Relaxed structures: BaSrHf2O6

In BaSrHf2O6, every Sr atom was replaced by Ca, Sn or Pb. Each began in the structure of BaSrHf2O6, and the atoms and the lattice relaxed within its symmetry.

BaCaHf2O6 (P4/mmm), unstable to distortion according to a learned potential, relaxed in r2SCAN (VASP):
{"group": "P4/mmm", "cell": {"a": 4.116, "c": 8.229}, "sites": [["Ba", "1c", 0.5, 0.5, 0], ["Ca", "1d", 0.5, 0.5, 0.5], ["Hf", "2g", 0, 0, 0.2555], ["O", "1a", 0, 0, 0], ["O", "1b", 0, 0, 0.5], ["O", "4i", 0, 0.5, 0.2604]]}

BaCaHf2O6 (P4/mmm), unstable to distortion according to a learned potential, relaxed in PBEsol (GPAW):
{"group": "P4/mmm", "cell": {"a": 4.126, "c": 8.247}, "sites": [["Ba", "1c", 0.5, 0.5, 0], ["Ca", "1d", 0.5, 0.5, 0.5], ["Hf", "2g", 0, 0, 0.2548], ["O", "1a", 0, 0, 0], ["O", "1b", 0, 0, 0.5], ["O", "4i", 0, 0.5, 0.2597]]}

BaSnHf2O6 (P4/mmm), unstable to distortion according to a learned potential, relaxed in r2SCAN (VASP):
{"group": "P4/mmm", "cell": {"a": 4.136, "c": 8.267}, "sites": [["Ba", "1c", 0.5, 0.5, 0], ["Hf", "2g", 0, 0, 0.2533], ["O", "1a", 0, 0, 0], ["O", "1b", 0, 0, 0.5], ["O", "4i", 0, 0.5, 0.2526], ["Sn", "1d", 0.5, 0.5, 0.5]]}

BaCaHf2O6 (P4/mmm), held on the lattice of BaSrHf2O6, relaxed in r2SCAN (VASP):
{"group": "P4/mmm", "cell": {"a": 4.134, "c": 8.268}, "sites": [["Ba", "1c", 0.5, 0.5, 0], ["Ca", "1d", 0.5, 0.5, 0.5], ["Hf", "2g", 0, 0, 0.2557], ["O", "1a", 0, 0, 0], ["O", "1b", 0, 0, 0.5], ["O", "4i", 0, 0.5, 0.2605]]}

BaCaHf2O6 (P4/mmm), held on the lattice of BaSrHf2O6, relaxed in PBEsol (GPAW):
{"group": "P4/mmm", "cell": {"a": 4.141, "c": 8.282}, "sites": [["Ba", "1c", 0.5, 0.5, 0], ["Ca", "1d", 0.5, 0.5, 0.5], ["Hf", "2g", 0, 0, 0.2549], ["O", "1a", 0, 0, 0], ["O", "1b", 0, 0, 0.5], ["O", "4i", 0, 0.5, 0.2595]]}
